Relaxed structures: NiPt

In NiPt, every Pt atom was replaced by Al, Cu or Pd. Each began in the structure of NiPt, and the atoms and the lattice relaxed within its symmetry.

NiAl (P-6m2), relaxed in PBEsol (VASP):
{"group": "P-6m2", "cell": {"a": 2.729, "c": 3.779}, "sites": [["Al", "1d", "1/3", "2/3", 0.5], ["Ni", "1a", 0, 0, 0]]}

NiCu (P-6m2), held on the lattice of NiPt, spin-polarized, relaxed in PBEsol (VASP):
{"group": "P-6m2", "cell": {"a": 2.685, "c": 4.184}, "sites": [["Cu", "1d", "1/3", "2/3", 0.5], ["Ni", "1a", 0, 0, 0]]}

NiCu (P-6m2), held on the lattice of NiPt, spin-polarized, relaxed in r2SCAN (VASP):
{"group": "P-6m2", "cell": {"a": 2.721, "c": 4.163}, "sites": [["Cu", "1d", "1/3", "2/3", 0.5], ["Ni", "1a", 0, 0, 0]]}
